Crystal record: KCuS2 (Cmcm)

The starting structure is that of CsCuO2 (Cmcm), with Cs replaced by K and O replaced by S.

Method
PBEsol: plane-wave DFT (VASP), gave the structure
PET-MAD-S 1.6: machine-learned potential, relaxed for itself

Computing times, on virtual CPUs of a shared server
Method | k-points | One run
PBEsol (VASP) | 5×5×4 | 3.9 min on 1 CPU
PET-MAD-S 1.6 | n/a | under 1 s on 1 CPU
One run is the wall time to compute the 8-atom cell from scratch, at fixed geometry with those k-points, plus any analysis of its bands, orbitals and charges, which differs between methods.

The formation energy's elemental references include the S8 molecule.

Structure
Orthorhombic, Cmcm (No. 63), with a = 5.397 Å, b = 12.850 Å, c = 6.603 Å
S 8f (0, 0.1113, 0.505)
K 4c (0, 0.3244, 1/4)
Cu 4c (0, 0.0028, 1/4)

Stability
At 0 K, PBEsol finds no imaginary vibration at the zone centre, though PBEsol in the program GPAW finds a vibration that is very soft or unstable.

Properties
Property | PBEsol | PET-MAD-S 1.6
Band gap (eV) | 0.75 | n/a
Formation energy (eV/atom) | −0.555 | −0.685
Volume per atom (Å³) | 28.62 | 29.24
Bulk modulus (GPa) | 20 | n/a
Harmonic-mean electron mass (m_e) | 0.637 | n/a
Shear modulus (GPa) | 8 | n/a
Debye temperature from elasticity (K) | 194 | n/a
Highest TO phonon at Γ (cm⁻¹) | 405 | 397

In PBEsol the gap is indirect; the valence edge is mainly S p and Cu d; the conduction edge is mainly S p and Cu d.